Relaxed structures: Ga2NP

In Ga2NP, every P atom was replaced by As or Sb. Each began in the structure of Ga2NP, and the atoms and the lattice relaxed within its symmetry.

Ga2NP (P-4m2), relaxed in PBEsol (our DFT code):
{"group": "P-4m2", "cell": {"a": 3.546, "c": 9.72}, "sites": [["Ga", "1a", 0, 0, 0], ["Ga", "1d", 0, 0, 0.5], ["Ga", "2f", 0.5, 0.5, 0.2023], ["N", "2g", 0, 0.5, 0.098], ["P", "2g", 0, 0.5, 0.6482]]}

Ga2NP (P-4m2), relaxed in LDA (VASP):
{"group": "P-4m2", "cell": {"a": 3.515, "c": 9.642}, "sites": [["Ga", "1a", 0, 0, 0], ["Ga", "1d", 0, 0, 0.5], ["Ga", "2f", 0.5, 0.5, 0.2021], ["N", "2g", 0, 0.5, 0.0979], ["P", "2g", 0, 0.5, 0.6483]]}

Ga2NP (P-4m2), relaxed in CAM-B3LYP+SOC (our DFT code):
{"group": "P-4m2", "cell": {"a": 3.54, "c": 9.808}, "sites": [["Ga", "1a", 0, 0, 0], ["Ga", "1d", 0, 0, 0.5], ["Ga", "2f", 0.5, 0.5, 0.2039], ["N", "2g", 0, 0.5, 0.0992], ["P", "2g", 0, 0.5, 0.6476]]}

Ga2NAs (P-4m2), relaxed in PBEsol (our DFT code):
{"group": "P-4m2", "cell": {"a": 3.627, "c": 9.889}, "sites": [["As", "2g", 0, 0.5, 0.6533], ["Ga", "1a", 0, 0, 0], ["Ga", "1d", 0, 0, 0.5], ["Ga", "2f", 0.5, 0.5, 0.1915], ["N", "2g", 0, 0.5, 0.0916]]}

Ga2NAs (P-4m2), relaxed in LDA (VASP):
{"group": "P-4m2", "cell": {"a": 3.595, "c": 9.811}, "sites": [["As", "2g", 0, 0.5, 0.6534], ["Ga", "1a", 0, 0, 0], ["Ga", "1d", 0, 0, 0.5], ["Ga", "2f", 0.5, 0.5, 0.1914], ["N", "2g", 0, 0.5, 0.0915]]}

Ga2NAs (P-4m2), relaxed in HSE06 (our DFT code):
{"group": "P-4m2", "cell": {"a": 3.638, "c": 9.853}, "sites": [["As", "2g", 0, 0.5, 0.6536], ["Ga", "1a", 0, 0, 0], ["Ga", "1d", 0, 0, 0.5], ["Ga", "2f", 0.5, 0.5, 0.1918], ["N", "2g", 0, 0.5, 0.0913]]}

Ga2NAs (P-4m2), relaxed in CAM-B3LYP+SOC (our DFT code):
{"group": "P-4m2", "cell": {"a": 3.62, "c": 9.929}, "sites": [["As", "2g", 0, 0.5, 0.6522], ["Ga", "1a", 0, 0, 0], ["Ga", "1d", 0, 0, 0.5], ["Ga", "2f", 0.5, 0.5, 0.195], ["N", "2g", 0, 0.5, 0.0935]]}

Ga2NSb (P-4m2), unstable to distortion according to a learned potential, relaxed in PBEsol (our DFT code):
{"group": "P-4m2", "cell": {"a": 3.705, "c": 10.904}, "sites": [["Ga", "1a", 0, 0, 0], ["Ga", "1d", 0, 0, 0.5], ["Ga", "2f", 0.5, 0.5, 0.1673], ["N", "2g", 0, 0.5, 0.0821], ["Sb", "2g", 0, 0.5, 0.6612]]}

Ga2NSb (P-4m2), unstable to distortion according to a learned potential, relaxed in LDA (VASP):
{"group": "P-4m2", "cell": {"a": 3.675, "c": 10.799}, "sites": [["Ga", "1a", 0, 0, 0], ["Ga", "1d", 0, 0, 0.5], ["Ga", "2f", 0.5, 0.5, 0.167], ["N", "2g", 0, 0.5, 0.0819], ["Sb", "2g", 0, 0.5, 0.6614]]}

Ga2NAs (P-4m2), held on the lattice of Ga2NP, relaxed in PBEsol (our DFT code):
{"group": "P-4m2", "cell": {"a": 3.546, "c": 9.72}, "sites": [["As", "2g", 0, 0.5, 0.6535], ["Ga", "1a", 0, 0, 0], ["Ga", "1d", 0, 0, 0.5], ["Ga", "2f", 0.5, 0.5, 0.191], ["N", "2g", 0, 0.5, 0.0917]]}

Ga2NAs (P-4m2), held on the lattice of Ga2NP, relaxed in LDA (VASP):
{"group": "P-4m2", "cell": {"a": 3.515, "c": 9.642}, "sites": [["As", "2g", 0, 0.5, 0.6535], ["Ga", "1a", 0, 0, 0], ["Ga", "1d", 0, 0, 0.5], ["Ga", "2f", 0.5, 0.5, 0.1908], ["N", "2g", 0, 0.5, 0.0916]]}

Ga2NAs (P-4m2), held on the lattice of Ga2NP, relaxed in r2SCAN (our DFT code):
{"group": "P-4m2", "cell": {"a": 3.551, "c": 9.729}, "sites": [["As", "2g", 0, 0.5, 0.6532], ["Ga", "1a", 0, 0, 0], ["Ga", "1d", 0, 0, 0.5], ["Ga", "2f", 0.5, 0.5, 0.1919], ["N", "2g", 0, 0.5, 0.092]]}

Ga2NAs (P-4m2), held on the lattice of Ga2NP, relaxed in HSE06 (our DFT code):
{"group": "P-4m2", "cell": {"a": 3.551, "c": 9.761}, "sites": [["As", "2g", 0, 0.5, 0.6535], ["Ga", "1a", 0, 0, 0], ["Ga", "1d", 0, 0, 0.5], ["Ga", "2f", 0.5, 0.5, 0.1918], ["N", "2g", 0, 0.5, 0.0918]]}

Ga2NAs (P-4m2), held on the lattice of Ga2NP, relaxed in CAM-B3LYP+SOC (our DFT code):
{"group": "P-4m2", "cell": {"a": 3.54, "c": 9.81}, "sites": [["As", "2g", 0, 0.5, 0.6523], ["Ga", "1a", 0, 0, 0], ["Ga", "1d", 0, 0, 0.5], ["Ga", "2f", 0.5, 0.5, 0.1945], ["N", "2g", 0, 0.5, 0.0936]]}
